Relaxed structures: Li3Fe3PdO8

Biaxial strain was applied to Li3Fe3PdO8 in the (0001) plane. Positive strain is tensile. Indices refer to the conventional cell of the ordered crystal (R-3m). On the cubic axes of the simpler crystal in which Li and Fe aren't told apart, (0001) is of the type {111}. The atoms and the rest of the lattice relaxed, so that the only stress is the imposed one.

Li3Fe3PdO8 (R-3m), -1.6% biaxial strain in the (0001) plane, spin-polarized, relaxed in r2SCAN (VASP):
{"group": "R-3m", "cell": {"a": 5.833, "c": 14.637}, "sites": [["Fe", "9e", 0, 0.5, 0], ["Li", "9d", 0, 0.5, 0.5], ["O", "6c", 0, 0, 0.2561], ["O", "18h", 0.0055, 0.5027, 0.7426], ["Pd", "3a", 0, 0, 0]]}

Li3Fe3PdO8 (R-3m), -1.6% biaxial strain in the (0001) plane, spin-polarized, relaxed in PBEsol (Quantum ESPRESSO):
{"group": "R-3m", "cell": {"a": 5.82, "c": 14.695}, "sites": [["Fe", "9e", 0, 0.5, 0], ["Li", "9d", 0, 0.5, 0.5], ["O", "6c", 0, 0, 0.2573], ["O", "18h", 0.0058, 0.5029, 0.7431], ["Pd", "3a", 0, 0, 0]]}

Li3Fe3PdO8 (R-3m), -0.8% biaxial strain in the (0001) plane, spin-polarized, relaxed in r2SCAN (VASP):
{"group": "R-3m", "cell": {"a": 5.88, "c": 14.564}, "sites": [["Fe", "9e", 0, 0.5, 0], ["Li", "9d", 0, 0.5, 0.5], ["O", "6c", 0, 0, 0.2564], ["O", "18h", 0.0059, 0.5029, 0.7422], ["Pd", "3a", 0, 0, 0]]}

Li3Fe3PdO8 (R-3m), -0.8% biaxial strain in the (0001) plane, spin-polarized, relaxed in PBEsol (Quantum ESPRESSO):
{"group": "R-3m", "cell": {"a": 5.867, "c": 14.62}, "sites": [["Fe", "9e", 0, 0.5, 0], ["Li", "9d", 0, 0.5, 0.5], ["O", "6c", 0, 0, 0.2573], ["O", "18h", 0.0061, 0.503, 0.7426], ["Pd", "3a", 0, 0, 0]]}

Li3Fe3PdO8 (R-3m), +0.8% biaxial strain in the (0001) plane, spin-polarized, relaxed in r2SCAN (VASP):
{"group": "R-3m", "cell": {"a": 5.975, "c": 14.412}, "sites": [["Fe", "9e", 0, 0.5, 0], ["Li", "9d", 0, 0.5, 0.5], ["O", "6c", 0, 0, 0.2568], ["O", "18h", 0.0066, 0.5033, 0.7414], ["Pd", "3a", 0, 0, 0]]}

Li3Fe3PdO8 (R-3m), +0.8% biaxial strain in the (0001) plane, spin-polarized, relaxed in PBEsol (Quantum ESPRESSO):
{"group": "R-3m", "cell": {"a": 5.962, "c": 14.463}, "sites": [["Fe", "9e", 0, 0.5, 0], ["Li", "9d", 0, 0.5, 0.5], ["O", "6c", 0, 0, 0.2574], ["O", "18h", 0.0067, 0.5033, 0.7416], ["Pd", "3a", 0, 0, 0]]}

Li3Fe3PdO8 (R-3m), +1.6% biaxial strain in the (0001) plane, spin-polarized, relaxed in r2SCAN (VASP):
{"group": "R-3m", "cell": {"a": 6.022, "c": 14.336}, "sites": [["Fe", "9e", 0, 0.5, 0], ["Li", "9d", 0, 0.5, 0.5], ["O", "6c", 0, 0, 0.2571], ["O", "18h", 0.007, 0.5035, 0.741], ["Pd", "3a", 0, 0, 0]]}

Li3Fe3PdO8 (R-3m), +1.6% biaxial strain in the (0001) plane, spin-polarized, relaxed in PBEsol (Quantum ESPRESSO):
{"group": "R-3m", "cell": {"a": 6.009, "c": 14.38}, "sites": [["Fe", "9e", 0, 0.5, 0], ["Li", "9d", 0, 0.5, 0.5], ["O", "6c", 0, 0, 0.2575], ["O", "18h", 0.007, 0.5035, 0.7411], ["Pd", "3a", 0, 0, 0]]}

Li3Fe3PdO8 (R-3m), +1.6% biaxial strain in the (0001) plane, other dimensions held, spin-polarized, relaxed in r2SCAN (VASP):
{"group": "R-3m", "cell": {"a": 6.022, "c": 14.488}, "sites": [["Fe", "9e", 0, 0.5, 0], ["Li", "9d", 0, 0.5, 0.5], ["O", "6c", 0, 0, 0.2575], ["O", "18h", 0.0071, 0.5036, 0.7404], ["Pd", "3a", 0, 0, 0]]}

Li3Fe3PdO8 (R-3m), +1.6% biaxial strain in the (0001) plane, other dimensions held, spin-polarized, relaxed in PBEsol (Quantum ESPRESSO):
{"group": "R-3m", "cell": {"a": 6.009, "c": 14.545}, "sites": [["Fe", "9e", 0, 0.5, 0], ["Li", "9d", 0, 0.5, 0.5], ["O", "6c", 0, 0, 0.2579], ["O", "18h", 0.0071, 0.5035, 0.7405], ["Pd", "3a", 0, 0, 0]]}
